Computed properties of TaW2N3 (I4/mmm)

This crystal was built from TaNb2N3 (I4/mmm; itself made from NbN by substitution) by replacing Nb by W.

r2SCAN: meta-GGA DFT (VASP), gave the structure
PBEsol: plane-wave DFT (VASP), relaxed for itself
PET-OMat-S: machine-learned potential, relaxed for itself

Computing times, on virtual CPUs of a shared server
Method | k-points | One run
r2SCAN (VASP) | 12×12×12 | 5.9 min on 1 CPU
PBEsol (VASP) | 12×12×12 | 1.9 min on 1 CPU
PET-OMat-S | n/a | under 1 s on 1 CPU
One run is the wall time to compute the 6-atom cell from scratch, at fixed geometry with those k-points, plus any analysis of its bands, orbitals and charges, which differs between methods.

A machine-learned potential finds that this structure, once disturbed, distorts and gains at least 25 meV per atom. The density of states is a broadened average over interpolated bands, and can be 20% or more from the value at the Fermi level itself.

data_TaW2N3
_symmetry_space_group_name_H-M 'I4/mmm'
_symmetry_Int_Tables_number 139
_cell_length_a 2.918
_cell_length_b 2.918
_cell_length_c 15.161
_cell_angle_alpha 90
_cell_angle_beta 90
_cell_angle_gamma 90
loop_
_atom_site_label
_atom_site_fract_x
_atom_site_fract_y
_atom_site_fract_z
N1 0 0 0.299
N2 0 0 0
W1 0 0 0.1564
Ta1 0 0 0.5

At 0 K, PET-OMat-S finds it unstable, with imaginary vibration at the zone centre (down to 70i cm⁻¹).

Property | r2SCAN | PBEsol | PET-OMat-S
Formation energy (eV/atom) | −0.346 | −0.456 | −0.337
Volume per atom (Å³) | 10.76 | 10.52 | 10.91
Bulk modulus (GPa) | n/a | n/a | 285
Density of states at E_F (states/eV per atom) | 0.51 | 0.56 | n/a

It has no band gap in r2SCAN, and the states at the Fermi level are mainly W d and Ta d.